Relaxed structures from a DFT study of InAs (F-43m) with C on 3.12% of the In sites (5.6×10²⁰ cm⁻³); periodic array of neutral dopants, at the undoped r2SCAN+rVV10 lattice

They can include metastable forms, forms that only their symmetry keeps from distorting, and reference structures, such as a clean host or a free molecule. Many lattices were held, and may come from another functional.

A doped cell (32 As, 1 C and 31 In atoms), relaxed in r2SCAN on the undoped crystal's lattice:
64
Lattice="12.1647 0 0 0 12.1647 0 0 0 12.1647" pbc="T T T"
C 0.003 0.001 0
In 6.088 0 0.001
In 9.222 2.947 0.02
In 6.081 6.082 0
In 2.946 9.219 0.018
As 1.244 1.24 1.237
As 10.925 10.925 1.241
As 7.602 1.521 1.523
As 4.513 4.512 1.494
As 10.648 4.568 1.521
As 1.521 7.6 1.521
As 7.65 7.649 1.496
As 4.573 10.641 1.519
In 9.216 0.012 2.95
In 12.15 2.944 2.945
In 0.014 9.216 2.948
In 2.95 12.144 2.942
In 6.064 3.041 3.041
In 3.04 6.063 3.041
In 9.122 6.098 3.042
In 6.099 9.117 3.045
As 4.513 1.493 4.512
As 1.494 4.513 4.513
As 10.667 7.649 4.515
As 7.648 10.666 4.517
As 10.644 1.52 4.564
As 7.603 4.56 4.56
As 4.555 7.603 4.563
As 1.521 10.644 4.563
In 0.002 0.002 6.08
In 6.081 0 6.084
In 3.043 3.042 6.063
In 9.123 3.042 6.098
In -0.001 6.081 6.082
In 6.082 6.083 6.082
In 3.039 9.125 6.101
In 9.121 9.12 6.068
As 1.523 1.521 7.599
As 7.651 1.496 7.65
As 4.56 4.561 7.604
As 7.603 7.603 7.608
As 10.643 10.647 7.595
As 10.668 4.513 7.65
As 1.49 7.654 7.65
As 4.512 10.671 7.653
In 6.103 3.045 9.121
In 3.041 6.104 9.118
In 9.123 6.063 9.125
In 6.063 9.124 9.124
In 2.95 0.021 9.221
In 0.017 2.947 9.216
In 12.143 9.222 9.218
In 9.219 12.15 9.217
As 4.575 1.522 10.644
As 1.521 4.57 10.639
As 10.643 7.6 10.644
As 7.601 10.643 10.643
As 7.653 4.513 10.673
As 4.512 7.651 10.67
As 10.928 1.239 10.926
As 1.239 10.928 10.926
In 2.949 2.949 12.141
In 0.002 6.084 12.163
In 9.217 9.218 12.15
